Relaxed structures: FeCo4

The amount of Pd in FeCo4 was varied, by putting it in place of one Co atom (site 1 of 5) in cells of 30 and 10 atoms. In each cell the atoms and the lattice relaxed.

FeCo4 (P-6m2), spin-polarized, relaxed in HSE06 (doubtful):
{"group": "P-6m2", "cell": {"a": 2.522, "c": 21.739}, "sites": [["Co", "1a", 0, 0, 0], ["Co", "1d", "1/3", "2/3", 0.5], ["Co", "2g", 0, 0, 0.198], ["Co", "2h", "1/3", "2/3", 0.098], ["Co", "2h", "1/3", "2/3", 0.2944], ["Fe", "2g", 0, 0, 0.397]]}

Pd substituting for Co (site 1 of 5) in FeCo4 (P-6m2), 4.17% Pd, spin-polarized, relaxed in PBEsol:
{"group": "P31m", "cell": {"a": 4.278, "c": 20.152}, "sites": [["Co", "1a", 0, 0, 0.0961], ["Co", "1a", 0, 0, 0.5016], ["Co", "1a", 0, 0, 0.7046], ["Co", "1a", 0, 0, 0.9005], ["Co", "2b", "1/3", "2/3", 0.0972], ["Co", "2b", "1/3", "2/3", 0.2952], ["Co", "2b", "1/3", "2/3", 0.5033], ["Co", "2b", "1/3", "2/3", 0.7043], ["Co", "2b", "1/3", "2/3", 0.9006], ["Co", "3c", 0, 0.3333, 0.9984], ["Co", "3c", 0, 0.3335, 0.8021], ["Co", "3c", 0, 0.3366, 0.1945], ["Fe", "3c", 0, 0.3323, 0.6026], ["Fe", "3c", 0, 0.3406, 0.4017], ["Pd", "1a", 0, 0, 0.2982]]}

Pd substituting for Co (site 1 of 5) in FeCo4 (P-6m2), 12.5% Pd, spin-polarized, relaxed in PBEsol:
10
Lattice="2.5099 0 0 -1.2549 2.1736 0 0 0 20.2746" pbc="T T T"
Co 0 0 0.094
Co 0 1.449 2.042
Co 0 0 4.011
Co 0 1.449 5.961
Fe 0 0 8.002
Co 0 1.449 10.001
Fe 0 0 12.024
Pd 0 1.449 14.251
Co 0 0 16.463
Co 0 1.449 18.387

Pd substituting for Co (site 1 of 5) in FeCo4 (P-6m2), 12.5% Pd, spin-polarized, relaxed in HSE06:
10
Lattice="2.6658 0 0 -1.3329 2.3086 0 0 0 20.5091" pbc="T T T"
Co 0 0 0.114
Co 0 1.539 2.035
Co 0 0 4.121
Co 0 1.539 6.034
Fe 0 0 8.137
Co 0 1.539 10.074
Fe 0 0 12.218
Pd 0 1.539 14.403
Co 0 0 16.623
Co 0 1.539 18.532
